Relaxed structures: La2Ir4CuAs3

One point defect at a time was put into La2Ir4CuAs3: As vacancy (4-fold site); As-on-Ir antisite (site 2 of 3). The perfect cell has 40 atoms. Its lattice was held, and the atoms relaxed.

La2Ir4CuAs3 (P-4m2), relaxed in r2SCAN:
{"group": "P-4m2", "cell": {"a": 4.228, "c": 10.217}, "sites": [["As", "1d", 0, 0, 0.5], ["As", "2g", 0, 0.5, 0.8629], ["Cu", "1c", 0.5, 0.5, 0.5], ["Ir", "1a", 0, 0, 0], ["Ir", "1b", 0.5, 0.5, 0], ["Ir", "2g", 0, 0.5, 0.6281], ["La", "2g", 0, 0.5, 0.2597]]}

La2Ir4CuAs3 (P-4m2), relaxed in PBEsol:
{"group": "P-4m2", "cell": {"a": 4.194, "c": 10.175}, "sites": [["As", "1d", 0, 0, 0.5], ["As", "2g", 0, 0.5, 0.8627], ["Cu", "1c", 0.5, 0.5, 0.5], ["Ir", "1a", 0, 0, 0], ["Ir", "1b", 0.5, 0.5, 0], ["Ir", "2g", 0, 0.5, 0.6283], ["La", "2g", 0, 0.5, 0.2599]]}

A neutral As vacancy (4-fold site) in La2Ir4CuAs3 (P-4m2), 40-atom cell, relaxed in r2SCAN:
{"group": "I-4m2", "cell": {"a": 8.457, "c": 20.434}, "sites": [["As", "2b", 0, 0, 0.5], ["As", "4f", 0, 0.5, 0.5039], ["As", "8i", 0, 0.2458, 0.1848], ["As", "8i", 0, 0.2535, 0.6798], ["Cu", "8g", 0.2392, 0.2392, 0], ["Ir", "2c", 0, 0.5, 0.25], ["Ir", "2d", 0, 0.5, 0.75], ["Ir", "4e", 0, 0, 0.251], ["Ir", "8h", 0.2488, 0.2512, 0.75], ["Ir", "8i", 0, 0.249, 0.5623], ["Ir", "8i", 0, 0.2679, 0.07], ["La", "8i", 0, 0.2414, 0.8817], ["La", "8i", 0, 0.2472, 0.3803]]}

A neutral As vacancy (4-fold site) in La2Ir4CuAs3 (P-4m2), 40-atom cell, relaxed in PBEsol:
{"group": "I-4m2", "cell": {"a": 8.388, "c": 20.35}, "sites": [["As", "2b", 0, 0, 0.5], ["As", "4f", 0, 0.5, 0.5029], ["As", "8i", 0, 0.2457, 0.1844], ["As", "8i", 0, 0.253, 0.6797], ["Cu", "8g", 0.2404, 0.2404, 0], ["Ir", "2c", 0, 0.5, 0.25], ["Ir", "2d", 0, 0.5, 0.75], ["Ir", "4e", 0, 0, 0.2516], ["Ir", "8h", 0.2489, 0.2511, 0.75], ["Ir", "8i", 0, 0.2492, 0.5623], ["Ir", "8i", 0, 0.2626, 0.0691], ["La", "8i", 0, 0.2432, 0.8813], ["La", "8i", 0, 0.2487, 0.3806]]}

A neutral As-on-Ir antisite (site 2 of 3) in La2Ir4CuAs3 (P-4m2), 40-atom cell, relaxed in r2SCAN:
40
Lattice="0 8.4569 0 -8.4569 0 0 4.2284 4.2284 10.2171" pbc="T T T"
Ir -4.255 0.093 0.016
Ir -2.144 2.117 0.047
Ir -4.255 4.141 0.016
Ir -0.105 4.317 0.011
Ir -2.182 6.345 0.026
Ir -0.105 8.374 0.011
As -2.161 4.235 1.416
As -6.434 4.376 1.444
As -6.434 8.315 1.444
As -2.161 8.456 1.416
La 0.013 2.117 2.563
La -4.242 6.345 2.607
La -4.259 2.117 2.7
La -0.097 6.345 2.721
Ir -6.36 4.242 3.813
Ir -2.134 4.226 3.818
Ir -6.36 8.449 3.813
Ir -2.134 8.465 3.818
Cu 2.069 2.117 5.1
As -0.013 4.175 5.096
As -4.239 4.28 5.123
Cu -6.253 6.345 5.112
Cu -2.202 6.345 5.129
As -4.239 8.411 5.123
As -0.013 8.516 5.096
Cu -2.078 10.574 5.122
Ir 0.005 6.345 6.235
Ir -4.224 10.574 6.348
Ir -0.009 10.574 6.496
Ir -4.233 6.345 6.569
La 2.146 4.172 7.546
La 2.146 8.519 7.546
La -2.121 4.264 7.615
La -2.121 8.427 7.615
As 0.308 6.345 8.557
As -4.245 10.574 8.773
As -0.032 10.574 8.892
As -4.271 6.345 8.969
As -1.638 6.345 10.201
Ir -2.191 10.574 10.19

A neutral As-on-Ir antisite (site 2 of 3) in La2Ir4CuAs3 (P-4m2), 40-atom cell, relaxed in PBEsol:
40
Lattice="0 8.3884 0 -8.3884 0 0 4.1942 4.1942 10.1751" pbc="T T T"
Ir -4.227 0.078 0.009
Ir -4.227 4.122 0.009
Ir -0.085 4.273 0.014
Ir -2.151 6.294 0.017
Ir -0.085 8.316 0.014
Ir -2.123 2.1 0.061
As -2.142 4.205 1.413
As -6.368 4.344 1.437
As -6.368 8.244 1.437
As -2.142 8.383 1.413
La 0.013 2.1 2.563
La -4.204 6.294 2.607
La -4.222 2.1 2.674
La -0.086 6.294 2.705
Ir -6.308 4.21 3.795
Ir -2.118 4.195 3.803
Ir -6.308 8.379 3.795
Ir -2.118 8.393 3.803
Cu 2.061 2.1 5.074
As -0.012 4.149 5.077
As -4.207 4.243 5.104
Cu -6.212 6.294 5.096
Cu -2.178 6.294 5.111
As -4.207 8.345 5.104
As -0.012 8.44 5.077
Cu -2.065 10.488 5.098
Ir 0.003 6.294 6.236
Ir -4.192 10.488 6.327
Ir -4.201 6.294 6.532
Ir -0.003 10.488 6.452
La 2.123 4.146 7.518
La 2.123 8.442 7.518
La -2.101 4.224 7.578
La -2.101 8.364 7.578
As 0.289 6.294 8.557
As -4.216 10.488 8.736
As -0.023 10.488 8.836
As -4.237 6.294 8.917
Ir -2.157 10.488 10.131
As -1.709 6.294 10.169
